Relaxed structures: Hf3ZrN4

Biaxial strain was applied to Hf3ZrN4 in the (010) plane. Positive strain is tensile. Indices refer to the conventional cell of the ordered crystal (C2/m). On the cubic axes of the simpler crystal in which Zr and Hf aren't told apart, (010) is of the type {110}. The atoms and the rest of the lattice relaxed, so that the only stress is the imposed one.

Hf3ZrN4 (C2/m), relaxed in PBE (VASP):
{"group": "C2/m", "cell": {"a": 10.68, "b": 3.213, "c": 5.579, "beta": 100.07}, "sites": [["Hf", "2d", 0, 0.5, 0.5], ["Hf", "4i", 0.248, 0.5, 0.2473], ["N", "4i", 0.1269, 0, 0.3824], ["N", "4i", 0.1287, 0.5, 0.8694], ["Zr", "2a", 0, 0, 0]]}

Hf3ZrN4 (C2/m), -1% biaxial strain in the (010) plane, relaxed in PBE (VASP):
{"group": "C2/m", "cell": {"a": 10.573, "b": 3.236, "c": 5.523, "beta": 100.07}, "sites": [["Hf", "2d", 0, 0.5, 0.5], ["Hf", "4i", 0.2482, 0.5, 0.2477], ["N", "4i", 0.1268, 0, 0.3819], ["N", "4i", 0.1286, 0.5, 0.8699], ["Zr", "2a", 0, 0, 0]]}

Hf3ZrN4 (C2/m), -2% biaxial strain in the (010) plane, relaxed in PBE (VASP):
{"group": "C2/m", "cell": {"a": 10.466, "b": 3.262, "c": 5.467, "beta": 100.07}, "sites": [["Hf", "2d", 0, 0.5, 0.5], ["Hf", "4i", 0.2485, 0.5, 0.2481], ["N", "4i", 0.1266, 0, 0.3814], ["N", "4i", 0.1285, 0.5, 0.8703], ["Zr", "2a", 0, 0, 0]]}

Hf3ZrN4 (C2/m), -3% biaxial strain in the (010) plane, relaxed in PBE (VASP):
{"group": "C2/m", "cell": {"a": 10.36, "b": 3.289, "c": 5.412, "beta": 100.07}, "sites": [["Hf", "2d", 0, 0.5, 0.5], ["Hf", "4i", 0.2486, 0.5, 0.2483], ["N", "4i", 0.1264, 0, 0.3809], ["N", "4i", 0.1284, 0.5, 0.8706], ["Zr", "2a", 0, 0, 0]]}

Hf3ZrN4 (C2/m), -3% biaxial strain in the (010) plane, other dimensions held, relaxed in PBE (VASP):
{"group": "C2/m", "cell": {"a": 10.36, "b": 3.213, "c": 5.412, "beta": 100.07}, "sites": [["Hf", "2d", 0, 0.5, 0.5], ["Hf", "4i", 0.2484, 0.5, 0.2481], ["N", "4i", 0.1265, 0, 0.3811], ["N", "4i", 0.1283, 0.5, 0.8704], ["Zr", "2a", 0, 0, 0]]}
